Relaxed structures: Ba2BiTaO6

In Ba2BiTaO6, one Bi atom in 4 was replaced by Li, Al or Se. All runs used one cell of 40 atoms, in which the atoms and the lattice relaxed.

Ba2BiTaO6 (R-3), relaxed in r2SCAN50:
{"group": "R-3", "cell": {"a": 6.03, "c": 14.599}, "sites": [["Ba", "6c", 0, 0, 0.2508], ["Bi", "3a", 0, 0, 0], ["O", "18f", 0.0291, 0.4657, 0.2444], ["Ta", "3b", 0, 0, 0.5]]}

Li substituting for Bi in Ba2BiTaO6 (R-3), 1 in 4, spin-polarized, relaxed in PBEsol:
40
Lattice="5.9505 3.4366 -4.8325 0.0021 6.8811 4.8407 5.9502 -3.434 4.8339" pbc="T T T"
Ba 5.957 3.439 -1.372
O 4.425 1.148 -1.168
O 8.705 3.249 -1.167
O 4.771 5.903 -1.14
Ba 2.779 1.609 1.134
Ba 9.117 1.607 1.14
Ba 5.958 7.101 1.141
O 7.096 4.574 1.23
O 10.28 -0.863 1.271
O 0.062 1.835 1.277
O 6.339 1.845 1.26
O 4.359 3.875 1.292
O 7.509 9.345 1.287
O 4.337 -0.672 1.388
O 10.296 4.083 1.426
O 3.204 6.896 1.405
Ta 5.954 3.44 2.414
O 8.704 -0.017 3.424
O 1.612 2.797 3.403
O 7.571 7.552 3.442
O 4.399 -2.465 3.542
O 7.549 3.004 3.536
O 4.813 2.304 3.597
O 5.569 5.034 3.568
O 11.847 5.044 3.552
O 1.628 7.742 3.558
Ba 5.95 -0.222 3.688
Ba 2.791 5.273 3.689
Ba 9.129 5.27 3.695
Bi 2.979 1.721 4.831
Bi 8.929 1.723 4.831
Li 0.005 6.879 4.834
Bi 5.955 6.88 4.835
O 7.137 0.977 5.969
O 3.203 3.631 5.996
O 7.483 5.731 5.996
Ba 5.951 3.441 6.202
Ta 5.954 0.004 7.248
Ta 2.98 5.162 7.251
Ta 8.93 5.163 7.252

Li substituting for Bi in Ba2BiTaO6 (R-3), 1 in 4, spin-polarized, relaxed in r2SCAN:
40
Lattice="5.9777 3.4533 -4.8647 0.0009 6.9178 4.8738 5.9818 -3.4547 4.8689" pbc="T T T"
Ba 5.985 3.454 -1.389
O 4.445 1.083 -1.218
O 8.799 3.281 -1.199
O 4.752 5.96 -1.176
Bi 2.992 5.183 -0.002
Ba 2.81 1.63 1.145
Ba 9.143 1.619 1.155
Ba 5.988 7.122 1.151
O 10.327 -0.879 1.292
O 0.052 1.856 1.292
O 6.285 1.859 1.26
O 4.398 3.975 1.333
O 7.166 4.549 1.25
O 7.552 9.397 1.311
O 4.363 -0.726 1.365
O 10.384 4.134 1.411
O 3.157 6.963 1.369
Ta 0.003 3.457 2.43
Ta 5.983 3.457 2.433
O 8.81 -0.052 3.497
O 1.582 2.778 3.453
O 7.567 2.938 3.535
O 7.603 7.636 3.498
O 4.413 -2.485 3.554
O 4.799 2.364 3.617
O 5.682 5.054 3.606
O 11.914 5.056 3.573
O 1.639 7.79 3.573
Ba 5.977 -0.21 3.714
Ba 2.824 5.293 3.709
Ba 9.155 5.282 3.718
Bi 2.995 1.73 4.864
Li 0.006 6.912 4.866
Bi 5.983 6.915 4.869
O 7.214 0.953 6.04
O 3.168 3.631 6.061
O 7.522 5.829 6.083
Ba 5.981 3.457 6.252
Ta 2.995 5.188 7.301
Ta 8.973 5.188 7.302

Al substituting for Bi in Ba2BiTaO6 (R-3), 1 in 4, relaxed in PBEsol:
40
Lattice="5.9746 3.4529 -4.8266 0.0045 6.8992 4.8274 5.9911 -3.4572 4.8439" pbc="T T T"
Ta 8.991 1.715 -2.372
Ba 5.99 3.437 -1.221
O 4.843 5.854 -1.202
O 4.348 1.191 -1.093
O 8.616 3.19 -1.134
Bi 5.974 0.003 0.023
Bi 8.96 5.178 0.015
Al 0.284 0.122 0.116
O 0.053 1.634 1.14
Ba 2.901 1.719 1.2
Ba 9.153 1.66 1.221
O 6.522 1.997 1.246
Ba 5.964 7.036 1.203
O 7.369 9.449 1.167
O 10.344 -0.873 1.272
O 4.446 3.896 1.298
O 4.237 -0.586 1.442
O 7.183 4.72 1.367
O 10.361 3.999 1.451
O 3.227 6.877 1.531
Ta 6.016 3.461 2.434
Ta 11.96 3.516 2.488
O 1.599 2.802 3.339
O 7.562 7.543 3.29
O 8.633 -0.089 3.424
O 4.405 -2.495 3.578
O 4.911 2.288 3.569
O 7.583 3.111 3.635
O 5.55 5.059 3.618
O 11.877 5.095 3.602
Ba 9.044 5.277 3.635
Ba 5.986 -0.168 3.688
Ba 2.916 5.257 3.683
O 1.456 7.652 3.663
Bi 8.977 1.727 4.85
O 7.11 0.891 5.938
O 3.248 3.743 5.929
O 7.53 5.595 6.008
Ba 6.001 3.437 6.053
Ta 9.01 5.183 7.228

Al substituting for Bi in Ba2BiTaO6 (R-3), 1 in 4, relaxed in r2SCAN:
40
Lattice="6.0314 3.4897 -4.8778 0.0064 6.959 4.8711 6.0326 -3.483 4.884" pbc="T T T"
Ta 9.061 1.744 -2.41
Ta 6.026 7.012 -2.394
O 4.821 5.905 -1.3
O 8.71 3.27 -1.216
Ba 6.04 3.463 -1.246
O 4.364 1.126 -1.124
Bi 3.023 5.235 0.009
Bi 9.01 5.228 0.027
Al 0.426 0.188 0.162
O 0.086 1.63 1.144
Ba 9.227 1.664 1.208
O 6.558 2.089 1.247
Ba 6.009 7.095 1.203
O 7.437 9.532 1.153
O 10.369 -0.899 1.321
Ba 3.021 1.795 1.26
O 4.54 4.064 1.284
O 4.272 -0.633 1.415
O 10.532 4.012 1.352
O 7.312 4.777 1.409
O 3.197 6.945 1.511
Ta 6.09 3.511 2.453
O 7.616 7.672 3.326
O 1.545 2.747 3.427
O 8.716 -0.143 3.514
O 4.882 2.388 3.505
O 4.396 -2.485 3.587
O 11.944 5.082 3.584
O 5.635 5.165 3.64
Ba 6.018 -0.136 3.725
O 7.583 3.146 3.692
Ba 2.96 5.277 3.699
Ba 9.12 5.329 3.68
O 1.462 7.69 3.688
Bi 6.014 6.939 4.872
O 3.228 3.769 5.998
O 7.253 0.849 6.055
Ba 6.048 3.462 6.147
O 7.563 5.67 6.115
Ta 9.063 5.222 7.305

Al substituting for Bi in Ba2BiTaO6 (R-3), 1 in 4, relaxed in HSE06:
40
Lattice="6.0249 3.4889 -4.8763 0.0092 6.9556 4.8719 6.0173 -3.4738 4.8776" pbc="T T T"
Ta 9.048 1.749 -2.411
Ta 6.02 6.985 -2.406
O 4.834 5.888 -1.282
O 8.695 3.281 -1.226
Ba 6.029 3.451 -1.226
O 4.36 1.147 -1.115
Bi 3.03 5.223 0.02
Bi 8.986 5.229 0.026
Al 0.457 0.217 0.176
O 7.436 9.53 1.148
O 0.104 1.643 1.157
Ba 9.202 1.66 1.205
Ba 6 7.112 1.193
O 10.33 -0.897 1.324
Ba 3.05 1.797 1.279
O 6.534 2.083 1.258
O 4.513 4.048 1.267
O 4.278 -0.63 1.42
O 10.501 3.996 1.357
O 7.273 4.777 1.368
O 3.21 6.938 1.521
Ta 6.082 3.519 2.453
O 7.616 7.673 3.324
O 1.567 2.767 3.424
O 8.692 -0.122 3.492
O 4.87 2.399 3.498
O 4.384 -2.463 3.589
O 11.913 5.06 3.562
O 5.604 5.174 3.62
Ba 6.005 -0.116 3.715
O 7.57 3.173 3.67
Ba 2.944 5.264 3.697
Ba 9.124 5.337 3.686
O 1.471 7.692 3.691
Bi 5.995 6.925 4.858
O 7.228 0.87 6.048
O 3.235 3.769 6.006
Ba 6.037 3.457 6.149
O 7.543 5.66 6.111
Ta 9.037 5.222 7.308

Se substituting for Bi in Ba2BiTaO6 (R-3), 1 in 4, relaxed in PBEsol:
40
Lattice="6.1111 3.5458 -4.8065 0.0227 7.0429 4.7998 6.1358 -3.5338 4.8456" pbc="T T T"
O 4.935 5.843 -1.512
Ba 6.167 3.524 -1.319
O 4.403 1.183 -1.162
O 8.989 3.344 -1.179
Bi 6.135 0.039 -0.017
O 0.431 1.681 1.01
O 6.459 2.258 1.049
O 10.83 3.973 1.114
Ba 5.953 7.105 1.13
O 4.145 -0.755 1.206
Ba 3.182 1.831 1.17
Ba 9.201 1.839 1.202
O 4.505 4.26 1.348
O 10.381 -0.679 1.378
O 3.249 7.123 1.413
O 7.336 4.901 1.516
O 7.529 9.129 1.526
Ta 9.199 -1.667 2.399
Ta 6.121 3.642 2.389
Ta 9.132 8.807 2.396
O 4.763 2.392 3.383
O 1.568 2.837 3.38
Ba 6.136 0.165 3.546
O 7.552 2.933 3.55
O 11.886 5.015 3.554
Ba 3.087 5.316 3.626
Ba 9.18 5.347 3.64
O 5.114 -2.309 3.651
O 8.742 -0.232 3.663
O 1.585 7.601 3.679
O 5.681 5.017 3.775
O 8.409 7.732 3.869
Se 6.252 -3.116 4.691
Bi 3.1 1.787 4.782
Bi 9.166 1.757 4.834
Ba 6.18 3.545 5.977
O 7.432 1.007 6.054
O 7.642 5.714 6.102
O 3.547 3.586 6.285
Ta 6.127 0.049 7.238
